Relaxed structures: KScHf2O6

Hydrostatic pressure was applied to KScHf2O6. The atoms and the lattice relaxed at each pressure.

KScHf2O6 (Amm2), at 2.5 GPa, relaxed in PBE (VASP):
{"group": "Amm2", "cell": {"a": 8.169, "b": 5.674, "c": 5.933}, "sites": [["Hf", "4c", 0.2511, 0, 0.5018], ["K", "2b", 0.5, 0, 0.0066], ["O", "2a", 0, 0, 0.4623], ["O", "2b", 0.5, 0, 0.4964], ["O", "8f", 0.2138, 0.2286, 0.2149], ["Sc", "2a", 0, 0, 0.1312]]}

KScHf2O6 (Amm2), at 5 GPa, relaxed in PBE (VASP):
{"group": "Amm2", "cell": {"a": 8.139, "b": 5.647, "c": 5.885}, "sites": [["Hf", "4c", 0.2513, 0, 0.5016], ["K", "2b", 0.5, 0, 0.0055], ["O", "2a", 0, 0, 0.4631], ["O", "2b", 0.5, 0, 0.4967], ["O", "8f", 0.2137, 0.2283, 0.2157], ["Sc", "2a", 0, 0, 0.1285]]}

KScHf2O6 (Amm2), at 7.5 GPa, relaxed in PBE (VASP):
{"group": "Amm2", "cell": {"a": 8.11, "b": 5.622, "c": 5.842}, "sites": [["Hf", "4c", 0.2514, 0, 0.5017], ["K", "2b", 0.5, 0, 0.0047], ["O", "2a", 0, 0, 0.4638], ["O", "2b", 0.5, 0, 0.4969], ["O", "8f", 0.2135, 0.2282, 0.2163], ["Sc", "2a", 0, 0, 0.1258]]}

KScHf2O6 (Amm2), at 10 GPa, relaxed in PBE (VASP):
{"group": "Amm2", "cell": {"a": 8.083, "b": 5.599, "c": 5.802}, "sites": [["Hf", "4c", 0.2515, 0, 0.5018], ["K", "2b", 0.5, 0, 0.0041], ["O", "2a", 0, 0, 0.4644], ["O", "2b", 0.5, 0, 0.4971], ["O", "8f", 0.2133, 0.228, 0.2168], ["Sc", "2a", 0, 0, 0.1233]]}
